Relaxed structures: NbCo2Al

Biaxial strain was applied to NbCo2Al in the (001) plane. Positive strain is tensile. The atoms and the rest of the lattice relaxed, so that the only stress is the imposed one.

NbCo2Al (Fm-3m), -0.8% biaxial strain in the (001) plane, spin-polarized, relaxed in r2SCAN (our DFT code):
{"group": "I4/mmm", "cell": {"a": 4.163, "c": 5.981}, "sites": [["Al", "2b", 0, 0, 0.5], ["Co", "4d", 0, 0.5, 0.25], ["Nb", "2a", 0, 0, 0]]}

NbCo2Al (Fm-3m), -0.8% biaxial strain in the (001) plane, spin-polarized, relaxed in PBEsol (our DFT code):
{"group": "I4/mmm", "cell": {"a": 4.135, "c": 5.945}, "sites": [["Al", "2b", 0, 0, 0.5], ["Co", "4d", 0, 0.5, 0.25], ["Nb", "2a", 0, 0, 0]]}

NbCo2Al (Fm-3m), -0.8% biaxial strain in the (001) plane, spin-polarized, relaxed in HSE06 (our DFT code):
{"group": "I4/mmm", "cell": {"a": 4.178, "c": 5.993}, "sites": [["Al", "2b", 0, 0, 0.5], ["Co", "4d", 0, 0.5, 0.25], ["Nb", "2a", 0, 0, 0]]}

NbCo2Al (Fm-3m), +0.8% biaxial strain in the (001) plane, spin-polarized, relaxed in r2SCAN (our DFT code):
{"group": "I4/mmm", "cell": {"a": 4.23, "c": 5.893}, "sites": [["Al", "2b", 0, 0, 0.5], ["Co", "4d", 0, 0.5, 0.25], ["Nb", "2a", 0, 0, 0]]}

NbCo2Al (Fm-3m), +0.8% biaxial strain in the (001) plane, spin-polarized, relaxed in PBEsol (our DFT code):
{"group": "I4/mmm", "cell": {"a": 4.202, "c": 5.849}, "sites": [["Al", "2b", 0, 0, 0.5], ["Co", "4d", 0, 0.5, 0.25], ["Nb", "2a", 0, 0, 0]]}

NbCo2Al (Fm-3m), +0.8% biaxial strain in the (001) plane, spin-polarized, relaxed in HSE06 (our DFT code):
{"group": "I4/mmm", "cell": {"a": 4.245, "c": 5.922}, "sites": [["Al", "2b", 0, 0, 0.5], ["Co", "4d", 0, 0.5, 0.25], ["Nb", "2a", 0, 0, 0]]}

NbCo2Al (Fm-3m), +1.6% biaxial strain in the (001) plane, spin-polarized, relaxed in r2SCAN (our DFT code):
{"group": "I4/mmm", "cell": {"a": 4.264, "c": 5.853}, "sites": [["Al", "2b", 0, 0, 0.5], ["Co", "4d", 0, 0.5, 0.25], ["Nb", "2a", 0, 0, 0]]}

NbCo2Al (Fm-3m), +1.6% biaxial strain in the (001) plane, spin-polarized, relaxed in PBEsol (our DFT code):
{"group": "I4/mmm", "cell": {"a": 4.235, "c": 5.804}, "sites": [["Al", "2b", 0, 0, 0.5], ["Co", "4d", 0, 0.5, 0.25], ["Nb", "2a", 0, 0, 0]]}

NbCo2Al (Fm-3m), +1.6% biaxial strain in the (001) plane, spin-polarized, relaxed in BEEF-vdW (VASP):
{"group": "I4/mmm", "cell": {"a": 4.288, "c": 5.88}, "sites": [["Al", "2b", 0, 0, 0.5], ["Co", "4d", 0, 0.5, 0.25], ["Nb", "2a", 0, 0, 0]]}

NbCo2Al (Fm-3m), +1.6% biaxial strain in the (001) plane, spin-polarized, relaxed in HSE06 (our DFT code):
{"group": "I4/mmm", "cell": {"a": 4.279, "c": 5.89}, "sites": [["Al", "2b", 0, 0, 0.5], ["Co", "4d", 0, 0.5, 0.25], ["Nb", "2a", 0, 0, 0]]}

NbCo2Al (Fm-3m), +1.6% biaxial strain in the (001) plane, other dimensions held, spin-polarized, relaxed in r2SCAN (our DFT code):
{"group": "I4/mmm", "cell": {"a": 4.264, "c": 5.935}, "sites": [["Al", "2b", 0, 0, 0.5], ["Co", "4d", 0, 0.5, 0.25], ["Nb", "2a", 0, 0, 0]]}

NbCo2Al (Fm-3m), +1.6% biaxial strain in the (001) plane, other dimensions held, spin-polarized, relaxed in PBEsol (our DFT code):
{"group": "I4/mmm", "cell": {"a": 4.235, "c": 5.895}, "sites": [["Al", "2b", 0, 0, 0.5], ["Co", "4d", 0, 0.5, 0.25], ["Nb", "2a", 0, 0, 0]]}

NbCo2Al (Fm-3m), +1.6% biaxial strain in the (001) plane, other dimensions held, spin-polarized, relaxed in HSE06 (our DFT code):
{"group": "I4/mmm", "cell": {"a": 4.279, "c": 5.956}, "sites": [["Al", "2b", 0, 0, 0.5], ["Co", "4d", 0, 0.5, 0.25], ["Nb", "2a", 0, 0, 0]]}
